Relaxed structures from a DFT study of InGaZnO4 (R3m) with Hf on 25% of the In sites (3.1×10²¹ cm⁻³); crystal with Ga and Zn in separate layers, periodic array of neutral dopants, at the undoped r2SCAN lattice

They can include metastable forms, forms that only their symmetry keeps from distorting, and reference structures, such as a clean host or a free molecule. Many lattices were held, and may come from another functional.

A doped cell (Ga4HfIn3Zn4O16), relaxed in r2SCAN on the undoped crystal's lattice:
{"group": "R3m", "cell": {"a": 6.621, "c": 25.765}, "sites": [["Ga", "3a", 0, 0, 0.5681], ["Ga", "9b", 0.1667, 0.3333, 0.9035], ["Hf", "3a", 0, 0, 0.7861], ["In", "9b", 0.0005, 0.5003, 0.7847], ["O", "3a", 0, 0, 0.0785], ["O", "3a", 0, 0, 0.4908], ["O", "3a", 0, 0, 0.6442], ["O", "3a", 0, 0, 0.9036], ["O", "9b", 0.0016, 0.5008, 0.901], ["O", "9b", 0.0142, 0.5071, 0.4927], ["O", "9b", 0.1674, 0.3349, 0.98], ["O", "9b", 0.1764, 0.3527, 0.4109], ["Zn", "3a", 0, 0, 0.0012], ["Zn", "9b", 0.1681, 0.3361, 0.3338]]}
